Relaxed structures: Sn4GeSi3

Biaxial strain was applied to Sn4GeSi3 in the (001) plane. Positive strain is tensile. Indices refer to the conventional cell of the ordered crystal (Cm). The atoms and the rest of the lattice relaxed, so that the only stress is the imposed one.

Sn4GeSi3 (Cm), relaxed in r2SCAN (VASP):
{"group": "Cm", "cell": {"a": 14.148, "b": 4.258, "c": 7.406, "beta": 99.88}, "sites": [["Ge", "2a", 0.3246, 0.5, 0.9468], ["Si", "2a", 0.0515, 0.5, 0.1772], ["Si", "2a", 0.3698, 0.5, 0.6395], ["Si", "2a", 0.3824, 0, 0.1134], ["Sn", "2a", 0.0545, 0, 0.6887], ["Sn", "2a", 0.1152, 0, 0.3543], ["Sn", "2a", 0.1339, 0.5, 0.8949], ["Sn", "2a", 0.3181, 0, 0.4353]]}

Sn4GeSi3 (Cm), relaxed in PBEsol (GPAW):
{"group": "Cm", "cell": {"a": 14.094, "b": 4.243, "c": 7.382, "beta": 99.89}, "sites": [["Ge", "2a", 0.3247, 0.5, 0.9473], ["Si", "2a", 0.0515, 0.5, 0.1774], ["Si", "2a", 0.3694, 0.5, 0.6388], ["Si", "2a", 0.3819, 0, 0.1136], ["Sn", "2a", 0.0544, 0, 0.6885], ["Sn", "2a", 0.1156, 0, 0.3546], ["Sn", "2a", 0.1342, 0.5, 0.8951], ["Sn", "2a", 0.3183, 0, 0.4347]]}

Sn4GeSi3 (Cm), -0.8% biaxial strain in the (001) plane, relaxed in r2SCAN (VASP):
{"group": "Cm", "cell": {"a": 14.035, "b": 4.225, "c": 7.441, "beta": 99.55}, "sites": [["Ge", "2a", 0.3248, 0.5, 0.9468], ["Si", "2a", 0.0515, 0.5, 0.1769], ["Si", "2a", 0.3695, 0.5, 0.64], ["Si", "2a", 0.382, 0, 0.1136], ["Sn", "2a", 0.0548, 0, 0.6878], ["Sn", "2a", 0.1151, 0, 0.3543], ["Sn", "2a", 0.1338, 0.5, 0.8952], ["Sn", "2a", 0.3184, 0, 0.4354]]}

Sn4GeSi3 (Cm), -0.8% biaxial strain in the (001) plane, relaxed in PBEsol (GPAW):
{"group": "Cm", "cell": {"a": 13.981, "b": 4.209, "c": 7.422, "beta": 99.55}, "sites": [["Ge", "2a", 0.3248, 0.5, 0.9472], ["Si", "2a", 0.0516, 0.5, 0.177], ["Si", "2a", 0.3691, 0.5, 0.6395], ["Si", "2a", 0.3815, 0, 0.1139], ["Sn", "2a", 0.0547, 0, 0.6875], ["Sn", "2a", 0.1156, 0, 0.3547], ["Sn", "2a", 0.1339, 0.5, 0.8953], ["Sn", "2a", 0.3186, 0, 0.4349]]}

Sn4GeSi3 (Cm), +0.8% biaxial strain in the (001) plane, relaxed in r2SCAN (VASP):
{"group": "Cm", "cell": {"a": 14.261, "b": 4.293, "c": 7.371, "beta": 100.21}, "sites": [["Ge", "2a", 0.1755, 0, 0.0532], ["Si", "2a", 0.1172, 0.5, 0.8867], ["Si", "2a", 0.13, 0, 0.3612], ["Si", "2a", 0.4485, 0, 0.8225], ["Sn", "2a", 0.1822, 0.5, 0.5649], ["Sn", "2a", 0.366, 0, 0.1054], ["Sn", "2a", 0.3848, 0.5, 0.6458], ["Sn", "2a", 0.4457, 0.5, 0.3104]]}

Sn4GeSi3 (Cm), +0.8% biaxial strain in the (001) plane, relaxed in PBEsol (GPAW):
{"group": "Cm", "cell": {"a": 14.207, "b": 4.277, "c": 7.342, "beta": 100.24}, "sites": [["Ge", "2a", 0.1754, 0, 0.0526], ["Si", "2a", 0.1177, 0.5, 0.8868], ["Si", "2a", 0.1303, 0, 0.3619], ["Si", "2a", 0.4485, 0, 0.8222], ["Sn", "2a", 0.1821, 0.5, 0.5655], ["Sn", "2a", 0.3656, 0, 0.1051], ["Sn", "2a", 0.3844, 0.5, 0.6454], ["Sn", "2a", 0.4459, 0.5, 0.3104]]}

Sn4GeSi3 (Cm), +1.6% biaxial strain in the (001) plane, relaxed in r2SCAN (VASP):
{"group": "Cm", "cell": {"a": 14.374, "b": 4.327, "c": 7.337, "beta": 100.54}, "sites": [["Ge", "2a", 0.1756, 0, 0.0531], ["Si", "2a", 0.1169, 0.5, 0.8869], ["Si", "2a", 0.1297, 0, 0.3617], ["Si", "2a", 0.4486, 0, 0.8222], ["Sn", "2a", 0.1825, 0.5, 0.565], ["Sn", "2a", 0.3658, 0, 0.1057], ["Sn", "2a", 0.3848, 0.5, 0.6459], ["Sn", "2a", 0.446, 0.5, 0.3095]]}

Sn4GeSi3 (Cm), +1.6% biaxial strain in the (001) plane, relaxed in PBEsol (GPAW):
{"group": "Cm", "cell": {"a": 14.319, "b": 4.311, "c": 7.302, "beta": 100.59}, "sites": [["Ge", "2a", 0.1755, 0, 0.0525], ["Si", "2a", 0.1174, 0.5, 0.8872], ["Si", "2a", 0.1301, 0, 0.3626], ["Si", "2a", 0.4486, 0, 0.8219], ["Sn", "2a", 0.1824, 0.5, 0.5657], ["Sn", "2a", 0.3654, 0, 0.1053], ["Sn", "2a", 0.3844, 0.5, 0.6455], ["Sn", "2a", 0.4462, 0.5, 0.3093]]}

Sn4GeSi3 (Cm), +1.6% biaxial strain in the (001) plane, other dimensions held, relaxed in r2SCAN (VASP):
{"group": "Cm", "cell": {"a": 14.374, "b": 4.327, "c": 7.409, "beta": 100.04}, "sites": [["Ge", "2a", 0.1757, 0, 0.0534], ["Si", "2a", 0.117, 0.5, 0.8865], ["Si", "2a", 0.1296, 0, 0.3612], ["Si", "2a", 0.4486, 0, 0.8224], ["Sn", "2a", 0.1823, 0.5, 0.5644], ["Sn", "2a", 0.3662, 0, 0.106], ["Sn", "2a", 0.3849, 0.5, 0.646], ["Sn", "2a", 0.4457, 0.5, 0.3101]]}

Sn4GeSi3 (Cm), +1.6% biaxial strain in the (001) plane, other dimensions held, relaxed in PBEsol (GPAW):
{"group": "Cm", "cell": {"a": 14.319, "b": 4.311, "c": 7.386, "beta": 100.04}, "sites": [["Ge", "2a", 0.1756, 0, 0.0527], ["Si", "2a", 0.1175, 0.5, 0.8866], ["Si", "2a", 0.1299, 0, 0.3619], ["Si", "2a", 0.4486, 0, 0.8222], ["Sn", "2a", 0.1822, 0.5, 0.565], ["Sn", "2a", 0.3659, 0, 0.1057], ["Sn", "2a", 0.3845, 0.5, 0.6457], ["Sn", "2a", 0.4458, 0.5, 0.3102]]}
